In4Al3GaAs4Sb4 (R3m)

This crystal was modelled from InGaAsSb (R3m; itself made from InAs by substitution) by replacing 75% of the Ga by Al in an ordered pattern.

PBE: plane-wave DFT (VASP), gave the structure
PET-MAD-S 1.6: machine-learned potential, relaxed for itself

Computing times, on virtual CPUs of a shared server
Method | k-points | One run
PBE (VASP) | 4×4×4 | 4 min on 2 CPUs
PET-MAD-S 1.6 | n/a | under 1 s on 1 CPU
One run is the wall time to compute the 16-atom cell from scratch, at fixed geometry with those k-points, plus any analysis of its bands, orbitals and charges, which differs between methods.

The crystal is trigonal (R3m). Its primitive cell in extended XYZ format, in Å:
16
Lattice="0 5.0716 7.1464 -4.3921 -2.5358 7.1464 4.3921 -2.5358 7.1464" pbc="T T T"
Al -2.199 1.266 9.718
Al 2.199 1.266 9.718
Al 0 0.003 2.572
Ga 0 -2.536 9.746
As -2.197 1.267 7.241
As 2.197 1.267 7.241
As 0 -2.536 7.252
As 0 0.002 0.094
In 0 2.536 6.349
In 0 0.004 13.494
In 2.193 -1.27 6.348
In -2.193 -1.27 6.348
Sb 2.2 1.266 17.775
Sb -2.2 1.266 17.775
Sb 0 0.004 10.628
Sb 0 -2.536 17.775

Al has 1 As at 2.48 and 3 Sb at 2.69 Å; In has 3 As at 2.69 and 1 Sb at 2.87 Å; Ga has 1 As at 2.49 and 3 Sb at 2.69 Å.

Property | PBE | PET-MAD-S 1.6
Formation energy (eV/atom) | −0.222 | −0.336
Volume per atom (Å³) | 29.85 | 28.83
Bulk modulus (GPa) | n/a | 52

It has no band gap in PBE.

At 0 K, PET-MAD-S 1.6 finds no imaginary vibration at the zone centre.